Relaxed structures: HfO2

Shear strain was applied to HfO2 between [001] and [110]. The strain is the decrease of the right angle between them, in hundredths of a radian. Only the atoms relaxed in the strained cells.

HfO2 (P42/nmc), +1.5% shear strain between [001] and [110], relaxed in HSE06 (VASP) (doubtful: two programs disagree under PBEsol):
{"group": "C2/c", "cell": {"a": 5.029, "b": 5.029, "c": 5.152, "beta": 90.86}, "sites": [["Hf", "4e", 0, 0.2462, 0.25], ["O", "8f", 0.2498, 0.0003, 0.5509]]}

HfO2 (P42/nmc), +1.5% shear strain between [001] and [110], relaxed in PBEsol (GPAW) (doubtful: two programs disagree under PBEsol):
{"group": "C2/c", "cell": {"a": 5.05, "b": 5.049, "c": 5.142, "beta": 90.86}, "sites": [["Hf", "4e", 0, 0.2468, 0.25], ["O", "8f", 0.25, 0.4998, 0.9558]]}

HfO2 (P42/nmc), +1.5% shear strain between [001] and [110], relaxed in r2SCAN (VASP) (doubtful: two programs disagree under PBEsol):
{"group": "C2/c", "cell": {"a": 5.036, "b": 5.036, "c": 5.173, "beta": 90.86}, "sites": [["Hf", "4e", 0, 0.2462, 0.25], ["O", "8f", 0.2499, 0.0003, 0.5531]]}

HfO2 (P42/nmc), +3% shear strain between [001] and [110], relaxed in HSE06 (VASP) (doubtful: two programs disagree under PBEsol):
{"group": "C2/c", "cell": {"a": 5.029, "b": 5.029, "c": 5.152, "beta": 91.72}, "sites": [["Hf", "4e", 0, 0.2424, 0.25], ["O", "8f", 0.2496, 0.0007, 0.5512]]}

HfO2 (P42/nmc), +3% shear strain between [001] and [110], relaxed in PBEsol (GPAW) (doubtful: two programs disagree under PBEsol):
{"group": "C2/c", "cell": {"a": 5.05, "b": 5.049, "c": 5.142, "beta": 91.72}, "sites": [["Hf", "4e", 0, 0.2436, 0.25], ["O", "8f", 0.2499, 0.4996, 0.9554]]}

HfO2 (P42/nmc), +3% shear strain between [001] and [110], relaxed in r2SCAN (VASP) (doubtful: two programs disagree under PBEsol):
{"group": "C2/c", "cell": {"a": 5.037, "b": 5.036, "c": 5.174, "beta": 91.72}, "sites": [["Hf", "4e", 0, 0.2423, 0.25], ["O", "8f", 0.2497, 0.0007, 0.5535]]}

HfO2 (P42/nmc), +4.5% shear strain between [001] and [110], relaxed in HSE06 (VASP) (doubtful: two programs disagree under PBEsol):
{"group": "C2/c", "cell": {"a": 5.03, "b": 5.029, "c": 5.153, "beta": 92.58}, "sites": [["Hf", "4e", 0, 0.2386, 0.25], ["O", "8f", 0.2495, 0.001, 0.5518]]}

HfO2 (P42/nmc), +4.5% shear strain between [001] and [110], relaxed in PBEsol (GPAW) (doubtful: two programs disagree under PBEsol):
{"group": "C2/c", "cell": {"a": 5.051, "b": 5.049, "c": 5.143, "beta": 92.58}, "sites": [["Hf", "4e", 0, 0.2404, 0.25], ["O", "8f", 0.2499, 0.4994, 0.9548]]}

HfO2 (P42/nmc), +4.5% shear strain between [001] and [110], relaxed in r2SCAN (VASP) (doubtful: two programs disagree under PBEsol):
{"group": "C2/c", "cell": {"a": 5.037, "b": 5.036, "c": 5.175, "beta": 92.58}, "sites": [["Hf", "4e", 0, 0.2386, 0.25], ["O", "8f", 0.2496, 0.001, 0.554]]}
